Relaxed structures: BaSrW2O8

In BaSrW2O8, every Ba atom was replaced by Ca or Zn. Each began in the structure of BaSrW2O8, and the atoms and the lattice relaxed within its symmetry.

BaSrW2O8 (I-4), relaxed in r2SCAN-L (VASP):
{"group": "I-4", "cell": {"a": 5.551, "c": 12.294}, "sites": [["Ba", "2a", 0, 0, 0], ["O", "8g", 0.1264, 0.7636, 0.5828], ["O", "8g", 0.1446, 0.2695, 0.1703], ["Sr", "2d", 0, 0.5, 0.75], ["W", "2b", 0, 0, 0.5], ["W", "2c", 0, 0.5, 0.25]]}

SrCaW2O8 (I-4), relaxed in r2SCAN+rVV10 (our DFT code):
{"group": "I-4", "cell": {"a": 5.316, "c": 11.546}, "sites": [["Ca", "2a", 0, 0, 0], ["O", "8g", 0.1425, 0.7399, 0.1635], ["O", "8g", 0.1562, 0.2359, 0.5833], ["Sr", "2d", 0, 0.5, 0.75], ["W", "2b", 0, 0, 0.5], ["W", "2c", 0, 0.5, 0.25]]}

SrZnW2O8 (I-4), unstable to distortion according to a learned potential, relaxed in PBEsol (our DFT code):
{"group": "I-4", "cell": {"a": 5.228, "c": 11.005}, "sites": [["O", "8g", 0.1399, 0.2527, 0.1571], ["O", "8g", 0.1711, 0.7651, 0.5859], ["Sr", "2d", 0, 0.5, 0.75], ["W", "2b", 0, 0, 0.5], ["W", "2c", 0, 0.5, 0.25], ["Zn", "2a", 0, 0, 0]]}

SrZnW2O8 (I-4), unstable to distortion according to a learned potential, relaxed in r2SCAN-L (VASP):
{"group": "I-4", "cell": {"a": 5.257, "c": 11.153}, "sites": [["O", "8g", 0.1405, 0.2525, 0.1579], ["O", "8g", 0.1714, 0.7633, 0.5848], ["Sr", "2d", 0, 0.5, 0.75], ["W", "2b", 0, 0, 0.5], ["W", "2c", 0, 0.5, 0.25], ["Zn", "2a", 0, 0, 0]]}

SrZnW2O8 (I-4), unstable to distortion according to a learned potential, relaxed in r2SCAN+rVV10 (our DFT code):
{"group": "I-4", "cell": {"a": 5.207, "c": 11.08}, "sites": [["O", "8g", 0.1412, 0.2533, 0.1581], ["O", "8g", 0.172, 0.7631, 0.5841], ["Sr", "2d", 0, 0.5, 0.75], ["W", "2b", 0, 0, 0.5], ["W", "2c", 0, 0.5, 0.25], ["Zn", "2a", 0, 0, 0]]}
